Orthorhombic Hf6Mn2MoFe3 from first principles

This crystal was derived from Ta2MnRu (Fm-3m) by replacing Ta by Hf, then replacing Ru by Fe, then replacing 33.3% of the Mn by Mo in an ordered pattern.

How was it computed?
The geometry is from PBEsol (our DFT code, 420 eV cutoff) under symmetry constraints. Single-point runs followed with LDA (VASP). Values from the machine-learned potential MACE-MPA-0 follow a separate relaxation.

Computing times, on virtual CPUs of a shared AMD EPYC server
Method | k-points | One run
PBEsol (our DFT code) | 7×7×7 | 2.7 min on 4 CPUs
LDA (VASP) | 7×7×7 | not given
r2SCAN (our DFT code) | 7×7×7 | 2.8 min on 4 CPUs
OFR2 (VASP) | 7×7×7 | not given
MACE-MPA-0 | n/a | under 1 s on 1 CPU
PBEsol+DMFT (w2dynamics) | 8×8×8 | not given
One run is the wall time to compute the 12-atom cell from scratch, at fixed geometry with those k-points, plus any analysis of its bands, orbitals and charges, which differs between methods. DMFT's k-points and times are for primitive cells, which can have fewer atoms, and one run covers its bands and all the iterations of its loop.

The formation energy's elemental references include antiferromagnetic fcc Mn. The spins were started parallel, and another order may lie lower.

Where are the atoms?
data_Hf6Mn2MoFe3
_symmetry_space_group_name_H-M 'Immm'
_symmetry_Int_Tables_number 71
_cell_length_a 4.441
_cell_length_b 6.277
_cell_length_c 13.302
_cell_angle_alpha 90
_cell_angle_beta 90
_cell_angle_gamma 90
loop_
_atom_site_label
_atom_site_fract_x
_atom_site_fract_y
_atom_site_fract_z
Mo1 0 0 0
Mn1 0 0 0.333
Fe1 0 0.5 0
Fe2 0.5 0 0.1674
Hf1 0 0.2446 0.5
Hf2 0 0.2527 0.169

What is known of its stability?
At 0 K, PBEsol finds no imaginary vibration at the zone centre. Its PBEsol energy of mixing from Hf2MnFe and Hf2MoFe in the Fm-3m structure is +9 meV/atom.

What does the calculation predict?
Property | PBEsol | MACE-MPA-0 | LDA
Formation energy (eV/atom) | −0.187 | −0.197 | n/a
Spin moment per atom (μB) | 0.12 | n/a | 0.00
Volume per atom (Å³) | 15.45 | 16.19 | n/a
Bulk modulus (GPa) | 176 | 150 | n/a

It has no band gap in PBEsol, and the states at the Fermi level are mainly Fe d and Mn d. The hybrid HSE06 in our DFT code has no result, as its electronic state failed the program's own checks. The hybrid HISS in our DFT code has no result, as its electronic state failed the program's own checks. Dynamical mean-field theory (PBEsol+DMFT in w2dynamics; U = 6.6 eV and J = 0.82 eV on Fe d; U = 6 eV and J = 0.76 eV on Mn d; U = 3.2 eV and J = 0.53 eV on Mo d) describes the paramagnet at 600 K. Such results depend on U and J. The paramagnet is a Fermi liquid. It has a mass enhancement of 1.4 and no large unscreened d moment.